Computed properties of Fe4Pt2Pd3 (C2/m)

The starting structure is a calculated one from the Alexandria database (agm005630408).

We optimised the atoms and lattice with plane-wave r2SCAN in our DFT code, keeping the symmetry. We then ran the hybrid HSE06 (our DFT code) and PBEsol+SOC (VASP) on the result. For comparison we relaxed it with PBEsol (our DFT code).

Computing times, on virtual CPUs of a shared AMD EPYC server
Method | k-points | One run
r2SCAN (our DFT code) | 9×9×4 | 2 min on 2 CPUs
r2SCAN (VASP) | 9×9×4 | not given
PBEsol (our DFT code) | 9×9×4 | 2.5 min on 1 CPU
PBEsol+SOC (VASP) | 9×9×4 | not given
HLE17 (VASP) | 9×9×4 | not given
r2SCAN+rVV10 (our DFT code) | 9×9×4 | 1.7 min on 2 CPUs
HSE06 (our DFT code) | 9×9×4 | 2.1 min on 16 CPUs
HSE12s (our DFT code) | 9×9×4 | 4.4 min on 16 CPUs
PBEsol+DMFT (w2dynamics) | 10×10×4 | not given
One run is the wall time to compute the 9-atom cell from scratch, at fixed geometry with those k-points, plus any analysis of its bands, orbitals and charges, which differs between methods. DMFT's k-points and times are for primitive cells, which can have fewer atoms, and one run covers its bands and all the iterations of its loop.

r2SCAN tends to overstate a metal's moments. HSE06 tends to make a metal's bands too wide and its moments too large, so a GGA is often nearer to measurement. The density of states is a broadened average over interpolated bands, and can be 20% or more from the value at the Fermi level itself. Bulk Fe4Pt2Pd3 was computed with parallel spins. At its relaxed geometry under PBEsol, the lower of two antiparallel starts ends about 40 meV per magnetic atom higher, and no other order was tried.

Monoclinic, C2/m (No. 12), with a = 8.417 Å, b = 3.817 Å, c = 8.146 Å, β = 106.3°
Fe 4i (0.002, 0, 0.331), 4i (0.332, 0, 0.107)
Pd 2a (0, 0, 0), 4i (0.336, 0, 0.438)
Pt 4i (0.668, 0, 0.217)

Property | r2SCAN | HSE06 | PBEsol | PBEsol+SOC
Formation energy (eV/atom) | −0.215 | n/a | −0.103 | n/a
Spin moment per atom (μB) | 1.60 | 1.65 | 1.50 | 1.51
Volume per atom (Å³) | 13.95 | n/a | 13.50 | n/a
Bulk modulus (GPa) | n/a | n/a | 212 | n/a
Density of states at E_F (states/eV per atom) | 0.64 | 0.34 | 0.73 | 0.80
Shear modulus (GPa) | n/a | n/a | 88 | n/a

It has no band gap in r2SCAN. It has none in HSE06 or HSE12s either. The force field EAM disagrees on the shear modulus, giving 58 GPa. The machine-learned potential SevenNet-l3i5 has no result, as it relaxes the parent to another structure. Dynamical mean-field theory (PBEsol+DMFT in w2dynamics; U = 6.6 eV and J = 0.82 eV on Fe d; U = 5.1 eV and J = 0.7 eV on Pd d) describes the paramagnet at 600 K. Such results depend on U and J. The paramagnet is a bad metal, in which d electrons of Fe scatter too strongly to form quasiparticles, so it has no mass enhancement. It has unscreened d moments of up to 2.8 μB.

At 0 K, PBEsol finds no imaginary vibration at the zone centre.